Na2Ta2S5O (I4/mmm)

This crystal was derived from NaTaO3 (Pm-3m) by replacing 83.3% of the O by S in an ordered pattern.

LDA: plane-wave DFT (GPAW), gave the structure
SevenNet-l3i5: machine-learned potential, relaxed for itself

Computing times, on virtual CPUs of a shared server
Method | k-points | One run
LDA (GPAW) | 6×6×6 | 4.8 min on 2 CPUs
r2SCAN (VASP) | 6×6×6 | not given
SevenNet-l3i5 | n/a | under 1 s on 1 CPU
One run is the wall time to compute the 10-atom cell from scratch, at fixed geometry with those k-points, plus any analysis of its bands, orbitals and charges, which differs between methods.

A machine-learned potential finds that this structure, once disturbed, distorts and gains at least 84 meV per atom. The formation energy's elemental references include the S8 molecule.

Property | LDA | SevenNet-l3i5
Formation energy (eV/atom) | −1.274 | −1.127
Volume per atom (Å³) | 19.50 | 20.56
Bulk modulus (GPa) | n/a | 100

It has no band gap in LDA.

At 0 K, SevenNet-l3i5 finds it unstable, with imaginary vibration at the zone centre (down to 99i cm⁻¹).

data_Na2Ta2S5O
_symmetry_space_group_name_H-M 'I4/mmm'
_symmetry_Int_Tables_number 139
_cell_length_a 6.773
_cell_length_b 6.773
_cell_length_c 8.501
_cell_angle_alpha 90
_cell_angle_beta 90
_cell_angle_gamma 90
loop_
_atom_site_label
_atom_site_fract_x
_atom_site_fract_y
_atom_site_fract_z
S1 0.25 0.25 0.25
S2 0 0 0
O1 0 0 0.5
Na1 0 0.5 0
Ta1 0 0 0.2728

Ta has 1 O at 1.93 and 5 S at 2.32 to 2.40 Å.